Orthorhombic SmYCo10 from first principles

The starting structure is Materials Project mp-1219018.

Method
VASP relaxed the atoms and the lattice in PBE, with PBE PAW potentials (Co, Y_sv, Sm_3), a 520 eV cutoff, Gaussian smearing of 0.1 eV and 7×6×3 k-points along the computed cell's own vectors. The spins are collinear and spin–orbit coupling is left out, so no moment has an orbital part. An atom's moment is the part within a sphere round it, so the atoms' moments needn't add up to the cell's. In a test, such moments on V to Ni lay typically 0.2 to 0.4 μB from measured ordered moments. In a test, a search of spin orders like the one below ended with antiparallel spins for three in four known antiferromagnets, and with parallel ones for seven in eight ferromagnets.

Computing times, on virtual CPUs of a shared server
Method | k-points | Work | Runs | Total CPU time
PBE (VASP) | 7×6×3 | 1 cell of 12 atoms, relaxed | 6 | 22 h
A total includes any relaxation, mostly from another method's geometry, and further runs for band edges, spin states, other properties or references, whose cells and meshes can differ.

The 4f electrons of Sm are frozen in the core, as in Sm³⁺, so no computed moment includes theirs. By Hund's rules the free ion has 0.71 μB, from spin and orbit together, and a crystal's field can lower that. The PBE formation energy is against the pure elements, each relaxed by the same method, and has no fitted corrections. In a test on known compounds, such values lay typically 0.05 eV per atom from measured enthalpies, and over 0.18 in one case of ten. It doesn't show whether the crystal is stable against other compounds.

Structure
The crystal is orthorhombic (Pmmm). Its 12-atom cell in fractional coordinates:
a, b, c = 3.936, 4.951, 8.574 Å; α, β, γ = 90°, 90°, 90°
Co 0 0.5 0.3359
Co 0 0 0.8292
Co 0 0 0.1708
Co 0 0.5 0.6641
Co 0.5 0.5 0.5
Co 0.5 0 0
Co 0.5 0.7516 0.2523
Co 0.5 0.2484 0.7477
Co 0.5 0.2484 0.2523
Co 0.5 0.7516 0.7477
Y 0 0 0.5
Sm 0 0.5 0

Spin moments in μB, without the 4f electrons of Sm, in the same order of atoms:
PBE: 1.54 1.52 1.52 1.54 1.55 1.53 1.54 1.54 1.54 1.54 −0.32 −0.24

Results
Net spin moment of the 12-atom cell, without the 4f electrons of Sm: PBE gives 14.30 μB
Formation energy: PBE gives −0.088 eV/atom
Volume: PBE gives 13.93 Å³ per atom

In PBE the state given has parallel spins, and no gap or one of under 0.1 eV. Its spins started with sizes of 2.5 μB on Co. The crystal was first relaxed from a start with parallel spins, and two other patterns of signs were then tried at that geometry. The first state is the one given. The nearest other had antiparallel spins that cancel, and lay 35 meV per atom of Co above it. An order that wasn't tried may lie lower. The relaxation kept the symmetry of the atoms and their starting spins. Any distortions of under 0.02 Å were then averaged out.